Computed properties of PbSn4SeTe4 (I4mm)

The starting structure is that of PbSn4Te5 (I4/mmm), with 1/5 of the Te replaced by Se in one ordered arrangement.

How was it computed?
Structure relaxed by PBE in a DFT program. Relaxed separately: the machine-learned potential PET-MAD-S 1.6.

Computing times, on virtual CPUs of a shared Intel Xeon (Granite Rapids) server
Method | k-points | One run
PBE | 5×5×5 | 1.6 min on 2 CPUs
r2SCAN | 5×5×5 | 1.7 min on 1 CPU
PET-MAD-S 1.6 | n/a | under 1 s on 1 CPU
One run is the wall time to compute the 10-atom cell from scratch, at fixed geometry with those k-points, plus any analysis of its bands, orbitals and charges, which differs between methods.

Spin-orbit coupling is left out of the properties listed below, though the crystal holds Pb and Te.

Where are the atoms?
The crystal is tetragonal (I4mm). Its primitive cell in extended XYZ format, in Å:
10
Lattice="0 -4.5183 0 -4.5183 0 0 2.2592 -2.2592 -16.0607" pbc="T T T"
Se 0 -4.518 -9.543
Sn -2.259 -2.259 -3.31
Sn 0 -4.518 -6.673
Sn -2.259 -2.259 -9.661
Sn 0 -4.518 -12.814
Te -2.259 -2.259 -12.707
Te 0 -4.518 -15.883
Te 0 -4.518 -3.244
Te -2.259 -2.259 -6.363
Pb 0 -4.518 -0.105

What does the calculation predict?
Band gap (eV): PBE gives 0.21
Formation energy (eV/atom): PBE gives −0.325, PET-MAD-S 1.6 gives −0.341
Volume per atom (Å³): PBE gives 32.79, PET-MAD-S 1.6 gives 32.23
Highest TO phonon at Γ (cm⁻¹): PBE gives 135, PET-MAD-S 1.6 gives 127

The PBE gap is so narrow that the bands may be crossed or inverted.

What is known of its stability?
The polar vibrations of monochalcogenides of Ge, Sn or Pb are sensitive to the pseudopotential, the basis and, with a narrow gap or none, the k-mesh. Under one functional, two programs can differ on them by tens of cm⁻¹, and even on whether the cell is stable, so a difference between methods needn't come from the functional. At 0 K, PBE finds it unstable, with imaginary vibration at the zone centre (down to 69i cm⁻¹).